Trigonal Li2TmNiO4 from first principles

The starting structure is that of Li2EuSiO4 (P3121), with Eu replaced by Tm, and Si replaced by Ni.

Method
VASP relaxed the atoms and the lattice in PBE+U, with PBE PAW potentials (Li_sv, O, Ni_pv, Tm_3), a 520 eV cutoff, Gaussian smearing of 0.05 eV, U = 6.2 eV on Ni d and 5×5×2 k-points along the computed cell's own vectors. r2SCAN was run once at that geometry, with no U, from the same starting spins. The spins are collinear and spin–orbit coupling is left out, so no moment has an orbital part. An atom's moment is the part within a sphere round it, so the atoms' moments needn't add up to the cell's. In a test, such moments on V to Ni lay typically 0.2 to 0.4 μB from measured ordered moments. In a test, a search of spin orders like the one below ended with antiparallel spins for three in four known antiferromagnets, and with parallel ones for seven in eight ferromagnets.

Computing times, on virtual CPUs of a shared server
Method | k-points | Work | Runs | Total CPU time
PBE+U (VASP) | 5×5×2 | 1 cell of 24 atoms, relaxed | 10 | 3.7 h
r2SCAN (VASP) | 5×5×2 | 1 cell of 24 atoms, fixed geometry | 1 | 66 min
A total includes any relaxation, mostly from another method's geometry, and further runs for band edges, spin states, other properties or references, whose cells and meshes can differ.

A machine-learned potential finds that the relaxed structure, once disturbed, distorts and gains about 48 meV per atom or more. The 4f electrons of Tm are frozen in the core, as in Tm³⁺, so no computed moment includes theirs. By Hund's rules the free ion has 7 μB, from spin and orbit together, and a crystal's field can lower that. The PBE+U formation energy is against the pure elements, each relaxed by the same method but with no U on Ni. It includes the fitted corrections of Wang et al. (2021) that the Materials Project uses: −0.687 eV for each O and −2.541 eV for each Ni. In a test on known compounds, such values lay typically 0.05 eV per atom from measured enthalpies, and over 0.18 in one case of ten. It doesn't show whether the crystal is stable against other compounds.

Structure
The crystal is trigonal (P3121). Its 24-atom cell in POSCAR format:
Li2TmNiO4
1.0
5.1487 0 0
-2.5743 4.4589 0
0 0 12.1376
Li O Ni Tm
6 12 3 3
Direct
0.438 0.1198 0.0779
0.8802 0.3182 0.4112
0.6818 0.562 0.7445
0.3182 0.8802 0.5888
0.562 0.6818 0.2555
0.1198 0.438 0.9221
0.1644 0.3319 0.3095
0.1675 0.8356 0.9761
0.6264 0.5407 0.1209
0.6681 0.8325 0.6428
0.3319 0.1644 0.6905
0.8325 0.6681 0.3572
0.0857 0.4593 0.5458
0.4593 0.0857 0.4542
0.9143 0.3736 0.7876
0.5407 0.6264 0.8791
0.3736 0.9143 0.2124
0.8356 0.1675 0.0239
0.7894 0.7894 0
0 0.2106 0.6667
0.2106 0 0.3333
0 0.476 0.1667
0.476 0 0.8333
0.524 0.524 0.5

Spin moments in μB, without the 4f electrons of Tm, in the same order of atoms:
PBE+U: 0.00 0.00 0.00 0.00 0.00 0.00 −0.16 0.17 0.18 0.17 0.17 −0.16 0.18 −0.18 0.19 0.19 −0.18 0.17 2.08 2.08 −2.07 0.00 0.05 0.00
r2SCAN: 0.00 0.00 0.00 0.00 0.00 0.00 −0.19 0.20 0.21 0.20 0.20 −0.19 0.21 −0.21 0.22 0.22 −0.21 0.20 1.92 1.92 −1.92 0.00 0.03 0.00

Results
Property | Method and value
Net spin moment of the 24-atom cell, without the 4f electrons of Tm | PBE+U gives 3.00 μB, r2SCAN gives 2.98 μB
Formation energy | PBE+U gives −2.256 eV/atom
Volume | PBE+U gives 11.61 Å³ per atom

In PBE+U the state given has antiparallel spins that don't cancel, and a gap at the computed k-points. Its spins started with sizes of 1 μB on Ni. The crystal was first relaxed from a start with parallel spins, and one other pattern of signs was then tried at that geometry. That lay 3 meV per atom of Ni below the first state, so it was relaxed in its turn and is the one given. The first had parallel spins, with a net moment of 9.00 μB for this cell. So small a difference leaves the true order open. The relaxation kept the symmetry of the atoms and their starting spins. Any distortions of under 0.02 Å were then averaged out.